Zr6CAs (R-3)

Zr6CAs was modelled from Ti6CSb (R-3) by replacing Ti by Zr, then replacing Sb by As.

r2SCAN: meta-GGA DFT (our DFT code), gave the structure
HSE06: hybrid DFT (our DFT code), relaxed for itself
PBEsol: plane-wave DFT (our DFT code), relaxed for itself
SevenNet-0: machine-learned potential, relaxed for itself

Computing times, on virtual CPUs of a shared AMD EPYC server
Method | k-points | One run
r2SCAN (our DFT code) | 7×7×7 | 78 s on 1 CPU
PBEsol (our DFT code) | 7×7×7 | 44 s on 1 CPU
MS-B86bl (VASP) | 7×7×7 | not given
r2SCAN+SOC (our DFT code) | 7×7×7 | 77 s on 2 CPUs
HSE06 (our DFT code) | 6×6×6 | 50 s on 4 CPUs
SevenNet-0 | n/a | under 1 s on 1 CPU
One run is the wall time to compute the 8-atom cell from scratch, at fixed geometry with those k-points, plus any analysis of its bands, orbitals and charges, which differs between methods.

The formation energy's elemental references include diamond-cubic C. HSE06 tends to make a metal's bands too wide and its moments too large, so a GGA is often nearer to measurement. The density of states is a broadened average over interpolated bands, and can be 20% or more from the value at the Fermi level itself.

The crystal is trigonal (R-3). Its primitive cell in extended XYZ format, in Å:
8
Lattice="4.2981 2.4815 2.5317 -4.2981 2.4815 2.5317 0 -4.963 2.5317" pbc="T T T"
C 0 0 0
Zr -2.52 -1.73 3.908
Zr 2.52 1.73 3.687
Zr -0.239 3.048 3.908
Zr 0.239 -3.048 3.687
Zr 2.759 -1.317 3.908
Zr -2.759 1.317 3.687
As 0 0 3.798

At 0 K, PBEsol finds no imaginary vibration at the zone centre, though SevenNet-0 finds it unstable against strain.

Property | r2SCAN | HSE06 | PBEsol | SevenNet-0
Formation energy (eV/atom) | −0.469 | −0.474 | −0.417 | −0.411
Volume per atom (Å³) | 20.25 | 20.16 | 19.50 | 19.96
Bulk modulus (GPa) | 109 | 115 | 106 | n/a
Density of states at E_F (states/eV per atom) | 0.51 | 0.30 | 0.79 | n/a
Shear modulus (GPa) | 37 | 40 | 32 | n/a
Debye temperature from elasticity (K) | 294 | 306 | 272 | n/a
Highest phonon at Γ (cm⁻¹) | n/a | 638 | 626 | 547

It has no band gap in r2SCAN, and the states at the Fermi level are mainly Zr d. It has none in HSE06 either.